Relaxed structures: In2Ga2As3Sb

In In2Ga2As3Sb, a fraction x of the In atoms was replaced by Al. Every composition used one cell of 8 atoms with 2 of these sites, and the atoms and the lattice relaxed.

In2Ga2As3Sb (Amm2), relaxed in WC (GPAW):
{"group": "Amm2", "cell": {"a": 4.221, "b": 8.483, "c": 12.04}, "sites": [["As", "2b", 0.5, 0, 0.8654], ["As", "4d", 0, 0.2487, 0.1336], ["Ga", "4e", 0.5, 0.2412, 0.7464], ["In", "2a", 0, 0, 0.5101], ["In", "2a", 0, 0, 0.999], ["Sb", "2b", 0.5, 0, 0.3655]]}

In2Ga2As3Sb (Amm2), relaxed in OFR2 (VASP):
{"group": "Amm2", "cell": {"a": 4.198, "b": 8.447, "c": 12.013}, "sites": [["As", "2b", 0.5, 0, 0.8636], ["As", "4d", 0, 0.2479, 0.1344], ["Ga", "4e", 0.5, 0.2417, 0.7462], ["In", "2a", 0, 0, 0.5112], ["In", "2a", 0, 0, 0.9982], ["Sb", "2b", 0.5, 0, 0.3658]]}

In2Ga2As3Sb (Amm2), relaxed in HSE03 (VASP):
{"group": "Amm2", "cell": {"a": 4.233, "b": 8.516, "c": 12.107}, "sites": [["As", "2b", 0.5, 0, 0.8647], ["As", "4d", 0, 0.2489, 0.1339], ["Ga", "4e", 0.5, 0.2409, 0.7463], ["In", "2a", 0, 0, 0.5105], ["In", "2a", 0, 0, 0.9988], ["Sb", "2b", 0.5, 0, 0.3656]]}

In2Ga2As3Sb (Amm2), relaxed in LDA (SIESTA):
{"group": "Amm2", "cell": {"a": 4.199, "b": 8.442, "c": 11.985}, "sites": [["As", "2b", 0.5, 0, 0.8649], ["As", "4d", 0, 0.2488, 0.134], ["Ga", "4e", 0.5, 0.241, 0.7463], ["In", "2a", 0, 0, 0.51], ["In", "2a", 0, 0, 0.999], ["Sb", "2b", 0.5, 0, 0.3653]]}

AlInGa2As3Sb (Amm2), relaxed in WC (GPAW):
{"group": "Amm2", "cell": {"a": 4.157, "b": 8.355, "c": 11.827}, "sites": [["Al", "2a", 0, 0, 0.9978], ["As", "2b", 0.5, 0, 0.8739], ["As", "4d", 0, 0.2383, 0.1289], ["Ga", "4e", 0.5, 0.2415, 0.7461], ["In", "2a", 0, 0, 0.5123], ["Sb", "2b", 0.5, 0, 0.3662]]}

AlInGa2As3Sb (Amm2), relaxed in OFR2 (VASP):
{"group": "Amm2", "cell": {"a": 4.135, "b": 8.324, "c": 11.782}, "sites": [["Al", "2a", 0, 0, 0.9976], ["As", "2b", 0.5, 0, 0.8729], ["As", "4d", 0, 0.2379, 0.1295], ["Ga", "4e", 0.5, 0.2416, 0.7459], ["In", "2a", 0, 0, 0.5128], ["Sb", "2b", 0.5, 0, 0.3659]]}

AlInGa2As3Sb (Amm2), relaxed in r2SCAN+SOC (our DFT code):
{"group": "Amm2", "cell": {"a": 4.158, "b": 8.367, "c": 11.835}, "sites": [["Al", "2a", 0, 0, 0.998], ["As", "2b", 0.5, 0, 0.8734], ["As", "4d", 0, 0.2381, 0.1293], ["Ga", "4e", 0.5, 0.2415, 0.7459], ["In", "2a", 0, 0, 0.5125], ["Sb", "2b", 0.5, 0, 0.3659]]}

AlInGa2As3Sb (Amm2), relaxed in HSE03 (VASP):
{"group": "Amm2", "cell": {"a": 4.165, "b": 8.377, "c": 11.845}, "sites": [["Al", "2a", 0, 0, 0.9982], ["As", "2b", 0.5, 0, 0.8737], ["As", "4d", 0, 0.2385, 0.129], ["Ga", "4e", 0.5, 0.2418, 0.746], ["In", "2a", 0, 0, 0.5119], ["Sb", "2b", 0.5, 0, 0.3663]]}

AlInGa2As3Sb (Amm2), relaxed in LDA (SIESTA):
{"group": "Amm2", "cell": {"a": 4.134, "b": 8.315, "c": 11.771}, "sites": [["Al", "2a", 0, 0, 0.9979], ["As", "2b", 0.5, 0, 0.8736], ["As", "4d", 0, 0.2382, 0.1293], ["Ga", "4e", 0.5, 0.2411, 0.746], ["In", "2a", 0, 0, 0.5122], ["Sb", "2b", 0.5, 0, 0.3659]]}

Al2Ga2As3Sb (Amm2), relaxed in r2SCAN (our DFT code):
{"group": "Amm2", "cell": {"a": 4.099, "b": 8.204, "c": 11.592}, "sites": [["Al", "2a", 0, 0, 0.5116], ["Al", "2a", 0, 0, 0.9982], ["As", "2b", 0.5, 0, 0.8741], ["As", "4d", 0, 0.2485, 0.1247], ["Ga", "4e", 0.5, 0.2416, 0.7458], ["Sb", "2b", 0.5, 0, 0.3752]]}

Al2Ga2As3Sb (Amm2), relaxed in WC (GPAW):
{"group": "Amm2", "cell": {"a": 4.103, "b": 8.207, "c": 11.593}, "sites": [["Al", "2a", 0, 0, 0.5115], ["Al", "2a", 0, 0, 0.9979], ["As", "2b", 0.5, 0, 0.8744], ["As", "4d", 0, 0.248, 0.1244], ["Ga", "4e", 0.5, 0.2423, 0.7459], ["Sb", "2b", 0.5, 0, 0.3756]]}

Al2Ga2As3Sb (Amm2), relaxed in OFR2 (VASP):
{"group": "Amm2", "cell": {"a": 4.084, "b": 8.172, "c": 11.544}, "sites": [["Al", "2a", 0, 0, 0.5108], ["Al", "2a", 0, 0, 0.9988], ["As", "2b", 0.5, 0, 0.8745], ["As", "4d", 0, 0.2489, 0.1251], ["Ga", "4e", 0.5, 0.2406, 0.7458], ["Sb", "2b", 0.5, 0, 0.3741]]}

Al2Ga2As3Sb (Amm2), relaxed in r2SCAN+SOC (our DFT code):
{"group": "Amm2", "cell": {"a": 4.099, "b": 8.203, "c": 11.591}, "sites": [["Al", "2a", 0, 0, 0.5116], ["Al", "2a", 0, 0, 0.9982], ["As", "2b", 0.5, 0, 0.8741], ["As", "4d", 0, 0.2485, 0.1247], ["Ga", "4e", 0.5, 0.2416, 0.7458], ["Sb", "2b", 0.5, 0, 0.3752]]}

Al2Ga2As3Sb (Amm2), relaxed in HSE03 (VASP):
{"group": "Amm2", "cell": {"a": 4.105, "b": 8.214, "c": 11.61}, "sites": [["Al", "2a", 0, 0, 0.5115], ["Al", "2a", 0, 0, 0.9982], ["As", "2b", 0.5, 0, 0.8744], ["As", "4d", 0, 0.2485, 0.1245], ["Ga", "4e", 0.5, 0.2416, 0.7458], ["Sb", "2b", 0.5, 0, 0.3754]]}

Al2Ga2As3Sb (Amm2), relaxed in HSE06 (VASP):
{"group": "Amm2", "cell": {"a": 4.099, "b": 8.202, "c": 11.597}, "sites": [["Al", "2a", 0, 0, 0.5115], ["Al", "2a", 0, 0, 0.9982], ["As", "2b", 0.5, 0, 0.8744], ["As", "4d", 0, 0.2485, 0.1245], ["Ga", "4e", 0.5, 0.2415, 0.7457], ["Sb", "2b", 0.5, 0, 0.3754]]}
